Tetragonal Pt6PbSb from first principles

This crystal was built from Ni6PbSb (P4/mmm; itself made from Ni3Pb by substitution) by replacing Ni by Pt.

Method
Structure relaxed by PBE in the program Quantum ESPRESSO. Also run on that structure: r2SCAN (VASP). Relaxed separately: the machine-learned potential MACE-MPA-0.

Computing times, on virtual CPUs of a shared server
Method | k-points | One run
PBE (Quantum ESPRESSO) | 10×10×5 | 3.4 min on 8 CPUs
r2SCAN (VASP) | 10×10×5 | not given
MACE-MPA-0 | n/a | under 1 s on 1 CPU
One run is the wall time to compute the 8-atom cell from scratch, at fixed geometry with those k-points, plus any analysis of its bands, orbitals and charges, which differs between methods.

The density of states is a broadened average over interpolated bands, and can be 20% or more from the value at the Fermi level itself.

Properties
Method | Formation energy (eV/atom) | Volume per atom (Å³) | Bulk modulus (GPa) | Density of states at E_F (states/eV per atom)
PBE | −0.087 | 17.29 | n/a | 0.55
MACE-MPA-0 | −0.128 | 17.37 | 186 | n/a
r2SCAN | n/a | n/a | n/a | 0.47

It has no band gap in PBE, and the states at the Fermi level are mainly Pt d.

Stability
At 0 K, MACE-MPA-0 finds a vibration that is very soft or unstable.

Structure
Tetragonal, P4/mmm (No. 123), with a = 4.117 Å, c = 8.158 Å
Pt 1c (1/2, 1/2, 0), 4i (0, 1/2, 0.243), 1d (1/2, 1/2, 1/2)
Sb 1a (0, 0, 0)
Pb 1b (0, 0, 1/2)